Hf5NiSb3 (P63/mcm)

The starting structure is Materials Project mp-1188693.

Method
VASP relaxed the atoms and the lattice in PBE, with PBE PAW potentials (Ni_pv, Sb, Hf_pv), a 520 eV cutoff, Gaussian smearing of 0.1 eV and 4×4×5 k-points along the computed cell's own vectors. The spins are collinear and spin–orbit coupling is left out, so no moment has an orbital part. An atom's moment is the part within a sphere round it, so the atoms' moments needn't add up to the cell's.

Computing times, on virtual CPUs of a shared server
Method | k-points | Work | Runs | Total CPU time
PBE (VASP) | 4×4×5 | 1 cell of 18 atoms, relaxed | 4 | 74 min
A total includes any relaxation, mostly from another method's geometry, and further runs for band edges, spin states, other properties or references, whose cells and meshes can differ.

The PBE formation energy is against the pure elements, each relaxed by the same method, and has no fitted corrections. In a test on known compounds, such values lay typically 0.05 eV per atom from measured enthalpies, and over 0.18 in one case of ten. It doesn't show whether the crystal is stable against other compounds.

Results
Property | Method and value
Net spin moment of the 18-atom cell | PBE gives 0.00 μB
Formation energy | PBE gives −0.523 eV/atom
Volume | PBE gives 20.24 Å³ per atom

In PBE the state given has no atom with a moment of 0.1 μB or more, and no gap or one of under 0.1 eV. Its spins started with sizes of 1.5 μB on Ni. The crystal was first relaxed from a start with parallel spins, and one other pattern of signs was then tried at that geometry. That ended with much the same moments as the first. An order that wasn't tried may lie lower. The relaxation kept the symmetry of the atoms and their starting spins. Any distortions of under 0.02 Å were then averaged out.

Structure
The crystal is hexagonal, P63/mcm (No. 193), with a = 8.564 Å, c = 5.735 Å. These and the sites are of the conventional cell, and the computed one has 18 atoms.

Element | Site | Position | Spin moment in PBE (μB)
Ni | 2b | 0, 0, 0 | 0.00
Sb | 6g | 0, 0.6108, 1/4 | 0.00
Hf | 4d | 1/3, 2/3, 0 | 0.00
Hf | 6g | 0, 0.2556, 1/4 | 0.00